Relaxed structures: Ta2VW3

One point defect at a time was put into Ta2VW3: V-on-Ta antisite; W vacancy (14-fold site); O interstitial. The perfect cell has 24 atoms. Its lattice was held, and the atoms relaxed.

Ta2VW3 (P4/mmm), relaxed in r2SCAN+rVV10:
{"group": "P4/mmm", "cell": {"a": 3.171, "c": 9.497}, "sites": [["Ta", "2g", 0, 0, 0.3294], ["V", "1a", 0, 0, 0], ["W", "1d", 0.5, 0.5, 0.5], ["W", "2h", 0.5, 0.5, 0.1567]]}

A neutral V-on-Ta antisite in Ta2VW3 (P4/mmm), 24-atom cell, relaxed in r2SCAN:
{"group": "I4mm", "cell": {"a": 6.359, "c": 19.042}, "sites": [["Ta", "2a", 0, 0, 0.3347], ["Ta", "2a", 0, 0, 0.6644], ["Ta", "2a", 0, 0, 0.8348], ["Ta", "4b", 0, 0.5, 0.1646], ["Ta", "4b", 0, 0.5, 0.3349], ["V", "2a", 0, 0, 0.0009], ["V", "2a", 0, 0, 0.1652], ["V", "2a", 0, 0, 0.5002], ["V", "4b", 0, 0.5, 0.0004], ["W", "8c", 0.2466, 0.2466, 0.0795], ["W", "8c", 0.2475, 0.2475, 0.2487], ["W", "8c", 0.2498, 0.2498, 0.4218]]}

A neutral V-on-Ta antisite in Ta2VW3 (P4/mmm), 24-atom cell, relaxed in PBEsol:
{"group": "I4mm", "cell": {"a": 6.323, "c": 18.929}, "sites": [["Ta", "2a", 0, 0, 0.3348], ["Ta", "2a", 0, 0, 0.6643], ["Ta", "2a", 0, 0, 0.8348], ["Ta", "4b", 0, 0.5, 0.1646], ["Ta", "4b", 0, 0.5, 0.335], ["V", "2a", 0, 0, 0.0009], ["V", "2a", 0, 0, 0.1651], ["V", "2a", 0, 0, 0.5003], ["V", "4b", 0, 0.5, 0.0003], ["W", "8c", 0.2467, 0.2467, 0.0796], ["W", "8c", 0.2475, 0.2475, 0.2487], ["W", "8c", 0.2498, 0.2498, 0.4217]]}

A neutral V-on-Ta antisite in Ta2VW3 (P4/mmm), 24-atom cell, relaxed in r2SCAN+rVV10:
{"group": "I4mm", "cell": {"a": 6.342, "c": 18.994}, "sites": [["Ta", "2a", 0, 0, 0.3347], ["Ta", "2a", 0, 0, 0.6644], ["Ta", "2a", 0, 0, 0.8348], ["Ta", "4b", 0, 0.5, 0.1646], ["Ta", "4b", 0, 0.5, 0.3349], ["V", "2a", 0, 0, 0.0009], ["V", "2a", 0, 0, 0.1652], ["V", "2a", 0, 0, 0.5002], ["V", "4b", 0, 0.5, 0.0003], ["W", "8c", 0.2466, 0.2466, 0.0795], ["W", "8c", 0.2475, 0.2475, 0.2487], ["W", "8c", 0.2498, 0.2498, 0.4218]]}

A neutral W vacancy (14-fold site) in Ta2VW3 (P4/mmm), 24-atom cell, relaxed in r2SCAN:
{"group": "I4mm", "cell": {"a": 6.359, "c": 19.042}, "sites": [["Ta", "8c", 0.2466, 0.2466, 0.4134], ["Ta", "8c", 0.249, 0.249, 0.0855], ["V", "8c", 0.2485, 0.2485, 0.7504], ["W", "2a", 0, 0, 0.1727], ["W", "2a", 0, 0, 0.5013], ["W", "2a", 0, 0, 0.6716], ["W", "2a", 0, 0, 0.8287], ["W", "2a", 0, 0, 0.9995], ["W", "4b", 0, 0.5, 0.1731], ["W", "4b", 0, 0.5, 0.3282], ["W", "4b", 0, 0.5, 0.499]]}

A neutral W vacancy (14-fold site) in Ta2VW3 (P4/mmm), 24-atom cell, relaxed in PBEsol:
{"group": "I4mm", "cell": {"a": 6.323, "c": 18.929}, "sites": [["Ta", "8c", 0.2467, 0.2467, 0.4133], ["Ta", "8c", 0.249, 0.249, 0.0855], ["V", "8c", 0.2485, 0.2485, 0.7504], ["W", "2a", 0, 0, 0.1729], ["W", "2a", 0, 0, 0.5011], ["W", "2a", 0, 0, 0.6718], ["W", "2a", 0, 0, 0.8289], ["W", "2a", 0, 0, 0.9994], ["W", "4b", 0, 0.5, 0.1729], ["W", "4b", 0, 0.5, 0.3283], ["W", "4b", 0, 0.5, 0.499]]}

A neutral W vacancy (14-fold site) in Ta2VW3 (P4/mmm), 24-atom cell, relaxed in r2SCAN+rVV10:
{"group": "I4mm", "cell": {"a": 6.342, "c": 18.994}, "sites": [["Ta", "8c", 0.2464, 0.2464, 0.4133], ["Ta", "8c", 0.249, 0.249, 0.0855], ["V", "8c", 0.2489, 0.2489, 0.7505], ["W", "2a", 0, 0, 0.1728], ["W", "2a", 0, 0, 0.5013], ["W", "2a", 0, 0, 0.6716], ["W", "2a", 0, 0, 0.8287], ["W", "2a", 0, 0, 0.9995], ["W", "4b", 0, 0.5, 0.173], ["W", "4b", 0, 0.5, 0.3282], ["W", "4b", 0, 0.5, 0.499]]}

A neutral O interstitial in Ta2VW3 (P4/mmm), 24-atom cell, relaxed in r2SCAN:
{"group": "Imm2", "cell": {"a": 6.359, "b": 6.359, "c": 19.042}, "sites": [["O", "2a", 0, 0, 0.8407], ["Ta", "4d", 0, 0.248, 0.3349], ["Ta", "4d", 0, 0.2504, 0.6643], ["Ta", "4d", 0, 0.2517, 0.1638], ["Ta", "4d", 0, 0.2941, 0.835], ["V", "4d", 0, 0.2511, 0.5004], ["V", "4d", 0, 0.2515, 0.0003], ["W", "4c", 0.2427, 0, 0.4241], ["W", "4c", 0.2438, 0, 0.2465], ["W", "4c", 0.2478, 0.5, 0.2499], ["W", "4c", 0.2485, 0.5, 0.4215], ["W", "4c", 0.249, 0, 0.5793], ["W", "4c", 0.2496, 0, 0.0773]]}

A neutral O interstitial in Ta2VW3 (P4/mmm), 24-atom cell, relaxed in PBEsol:
{"group": "Imm2", "cell": {"a": 6.323, "b": 6.323, "c": 18.929}, "sites": [["O", "2b", 0, 0.5, 0.8478], ["Ta", "4d", 0, 0.2068, 0.834], ["Ta", "4d", 0, 0.2476, 0.1633], ["Ta", "4d", 0, 0.2499, 0.6642], ["Ta", "4d", 0, 0.2518, 0.3346], ["V", "4d", 0, 0.2476, 0.0002], ["V", "4d", 0, 0.2506, 0.5005], ["W", "4c", 0.2429, 0.5, 0.4237], ["W", "4c", 0.2431, 0.5, 0.2458], ["W", "4c", 0.2473, 0, 0.2493], ["W", "4c", 0.2477, 0, 0.4219], ["W", "4c", 0.2489, 0.5, 0.5789], ["W", "4c", 0.2498, 0.5, 0.0773]]}

A neutral O interstitial in Ta2VW3 (P4/mmm), 24-atom cell, relaxed in r2SCAN+rVV10:
{"group": "Imm2", "cell": {"a": 6.342, "b": 6.342, "c": 18.994}, "sites": [["O", "2a", 0, 0, 0.8403], ["Ta", "4d", 0, 0.248, 0.3349], ["Ta", "4d", 0, 0.2504, 0.6643], ["Ta", "4d", 0, 0.2517, 0.1637], ["Ta", "4d", 0, 0.2943, 0.835], ["V", "4d", 0, 0.2511, 0.5005], ["V", "4d", 0, 0.2515, 0.0002], ["W", "4c", 0.2426, 0, 0.4242], ["W", "4c", 0.2437, 0, 0.2465], ["W", "4c", 0.248, 0.5, 0.25], ["W", "4c", 0.2486, 0.5, 0.4215], ["W", "4c", 0.249, 0, 0.5793], ["W", "4c", 0.2496, 0, 0.0773]]}
